In2Cr2O7 (R-3m)

The starting structure is that of In2Mn2O7 (Fd-3m), with Mn replaced by Cr.

VASP relaxed the atoms and the lattice in PBE+U, with PBE PAW potentials (O, Cr_pv, In_d), a 520 eV cutoff, Gaussian smearing of 0.05 eV, U = 3.7 eV on Cr d and 4×4×4 k-points along the computed cell's own vectors. r2SCAN was run once at that geometry, with no U, from the same starting spins. Its potential for Cr has the 3p shell in the core. The spins are collinear and spin–orbit coupling is left out, so no moment has an orbital part. An atom's moment is the part within a sphere round it, so the atoms' moments needn't add up to the cell's. In a test, such moments on V to Ni lay typically 0.2 to 0.4 μB from measured ordered moments. In a test, a search of spin orders like the one below ended with antiparallel spins for three in four known antiferromagnets, and with parallel ones for seven in eight ferromagnets.

Computing times, on virtual CPUs of a shared Intel Xeon server
Method | k-points | Work | Runs | Total CPU time
PBE+U (VASP) | 4×4×4 | 1 cell of 22 atoms, relaxed | 13 | 8.5 h
r2SCAN (VASP) | 4×4×4 | 1 cell of 22 atoms, fixed geometry | 1 | 47 min
A total includes any relaxation, mostly from another method's geometry, and further runs for band edges, spin states, other properties or references, whose cells and meshes can differ.

In a metal, r2SCAN tends to overstate moments. The PBE+U formation energy is against the pure elements, each relaxed by the same method but with no U on Cr. It includes the fitted corrections of Wang et al. (2021) that the Materials Project uses: −0.687 eV for each O and −1.999 eV for each Cr. In a test on known compounds, such values lay typically 0.05 eV per atom from measured enthalpies, and over 0.18 in one case of ten. It doesn't show whether the crystal is stable against other compounds.

The crystal is trigonal, R-3m (No. 166, hexagonal axes), with a = 6.961 Å, c = 17.740 Å. These and the sites are of the conventional cell, and the computed one has 22 atoms.

Element | Site | Position | Spin moment in PBE+U (μB) | Spin moment in r2SCAN (μB)
O | 18h | 0.2996, 0.1498, 0.0545 | −0.05 | −0.01
O | 18h | 0.1340, 0.2680, 0.1839 | −0.16 | −0.16
O | 6c | 0, 0, 0.3819 | 0.00 | 0.00
Cr | 9d | 0, 1/2, 1/2 | 2.11 | 1.99
Cr | 3a | 0, 0, 0 | −2.94 | −2.82
In | 9e | 0, 1/2, 0 | 0.01 | 0.00
In | 3b | 0, 0, 1/2 | 0.02 | 0.04

Property | Method and value
Net spin moment of the 22-atom cell | PBE+U gives 2.00 μB, r2SCAN gives 2.09 μB
Formation energy | PBE+U gives −1.929 eV/atom
Volume | PBE+U gives 11.28 Å³ per atom

In PBE+U the state given has antiparallel spins that don't cancel, and no gap or one of under 0.1 eV. Its spins started with sizes of 4 μB on Cr. The crystal was first relaxed from a start with parallel spins, and two other patterns of signs were then tried at that geometry. The lower lay 74 meV per atom of Cr below the first state, so it was relaxed in its turn and is the one given. The first had parallel spins, with a net moment of 8.00 μB for this cell. An order that wasn't tried may lie lower. The relaxation kept the symmetry of the atoms and their starting spins. Any distortions of under 0.02 Å were then averaged out. The crystal started in the space group Fd-3m and ended in R-3m. That change may belong to this one state at 0 K, and need not be seen in a sample.